Computed properties of BeHg2Se2Te (Imm2)

This crystal was modelled from MgZn2Se2Te (Imm2; itself made from ZnSe by substitution) by replacing Zn by Hg, then replacing Mg by Be.

Our DFT code relaxed the cell in PBEsol, with our DFT code's soft PAW datasets, plane waves to 420 eV, Gaussian smearing of 0.02 eV. A copy was also relaxed with the hybrid HSE06 (our DFT code) and the machine-learned potential PET-OMat-S.

Computing times, on virtual CPUs of a shared AMD EPYC server
Method | k-points | One run
PBEsol (our DFT code) | 6×6×6 | 53 s on 1 CPU
r2SCAN (our DFT code) | 6×6×6 | 40 s on 1 CPU
MGGAC (VASP) | 6×6×6 | not given
HSE06 (our DFT code) | 4×4×4 | 56 s on 2 CPUs
CAM-B3LYP (our DFT code) | 4×4×4 | 70 s on 2 CPUs
HSE06 (VASP) | 4×4×4 | not given
PET-OMat-S | n/a | under 1 s on 1 CPU
One run is the wall time to compute the 6-atom cell from scratch, at fixed geometry with those k-points, plus any analysis of its bands, orbitals and charges, which differs between methods. Semilocal runs correct the energies, forces and stresses of HSE06 (our DFT code), CAM-B3LYP (our DFT code) and HSE06 (VASP) for a coarse k-mesh, and a single run's time leaves them out.

Spin-orbit coupling is left out of the properties listed below, though the crystal holds Hg and Te. The HSE06 k-mesh is coarse, which can put its gap about 0.1 eV off.

The crystal is orthorhombic (Imm2). Its primitive cell in POSCAR format:
BeHg2Se2Te
1.0
-4.183 0 0
0 0 -6.0394
2.0915 -6.1715 -3.0197
Be Hg Se Te
1 2 2 1
Direct
0 0.9737 0
0.337 0.6738 0.674
0.663 0.3478 0.326
0.8485 0.932 0.697
0.1515 0.629 0.303
0.5 0.1936 0

At 0 K, PBEsol finds no imaginary vibration at the zone centre.

Property | Method and value
Band gap (eV) | PBEsol gives 0.04, HSE06 gives 0.86
Formation energy (eV/atom) | PBEsol gives −0.307, HSE06 gives −0.430, PET-OMat-S gives −0.305
Volume per atom (Å³) | PBEsol gives 25.98, HSE06 gives 26.51, PET-OMat-S gives 27.51
Bulk modulus (GPa) | PBEsol gives 54, PET-OMat-S gives 45
Harmonic-mean electron mass (m_e) | HSE06 gives 0.082
Harmonic-mean hole mass (m_e) | HSE06 gives 0.17

The PBEsol gap is so narrow that the bands may be crossed or inverted. CAM-B3LYP typically makes a semiconductor's gap 2.5 eV too wide. The hybrid CAM-B3LYP in our DFT code disagrees on the band gap, giving 3.17 eV. MGGAC in the program VASP disagrees on the band gap, giving 1.26 eV.